Relaxed structures: CoCl2

A uniaxial stress strained CoCl2 along [11-20]. Positive strain is tensile. The atoms and the rest of the lattice relaxed, so that the only stress is the imposed one.

CoCl2 (R-3m), -1.6% uniaxial strain along [11-20], spin-polarized, relaxed in rVV10:
{"group": "C2/m", "cell": {"a": 6.209, "b": 3.505, "c": 6.078, "beta": 110.24}, "sites": [["Cl", "4i", 0.2475, 0.5, 0.2364], ["Co", "2a", 0, 0, 0]]}
